Computed properties of Mn2OSe (I-4m2)

This crystal was modelled from Cu2OSe (C2; itself made from CuO by substitution) by replacing Cu by Mn.

Structure relaxed by LDA in our DFT code. Also run on that structure: r2SCAN (our DFT code) and PBE (VASP).

Computing times, on virtual CPUs of a shared Intel Xeon (Granite Rapids) server
Method | k-points | One run
LDA (our DFT code) | 13×13×7 | 3.6 min on 2 CPUs
PBE (VASP) | 13×13×7 | not given
r2SCAN (our DFT code) | 13×13×7 | 2.4 min on 2 CPUs
One run is the wall time to compute the 4-atom cell from scratch, at fixed geometry with those k-points, plus any analysis of its bands, orbitals and charges, which differs between methods.

The cell's proportions changed by 44% as it relaxed. A machine-learned potential finds that this structure, once disturbed, distorts and gains at least 45 meV per atom. The density of states is a broadened average over interpolated bands, and can be 20% or more from the value at the Fermi level itself. The formation energy's elemental references include antiferromagnetic fcc Mn. The Fermi velocity is from interpolated bands, which at times puts it 10 to 20% too low. Bulk Mn2OSe was computed with parallel spins. At its relaxed geometry under LDA, the lower of two antiparallel starts ends about 45 meV per magnetic atom lower, so the moment, gap and stability given are not the ground state's.

The crystal is tetragonal (I-4m2). Its primitive cell in extended XYZ format, in Å:
4
Lattice="2.1316 -2.1748 -0.431 2.1316 2.1748 -0.431 -1.1122 0 5.4724" pbc="T T T"
O 1.576 0.272 2.305
Mn 2.408 1.359 0.936
Mn 0.743 1.359 3.675
Se 2.132 -0.816 -0.431

Property | Method and value
Formation energy (eV/atom) | LDA gives −0.599
Spin moment per atom (μB) | LDA gives 1.51, r2SCAN gives 1.92, PBE gives 1.58
Volume per atom (Å³) | LDA gives 12.16
Density of states at E_F (states/eV per atom) | LDA gives 0.78, r2SCAN gives 0.42, PBE gives 0.71
Mean Fermi velocity (10⁵ m/s) | LDA gives 1.5, r2SCAN gives 2.2, PBE gives 1.7

It has no band gap in LDA, and the states at the Fermi level are mainly Mn d. The machine-learned potential PET-OMat-S has no result, as it relaxes the crystal to another structure.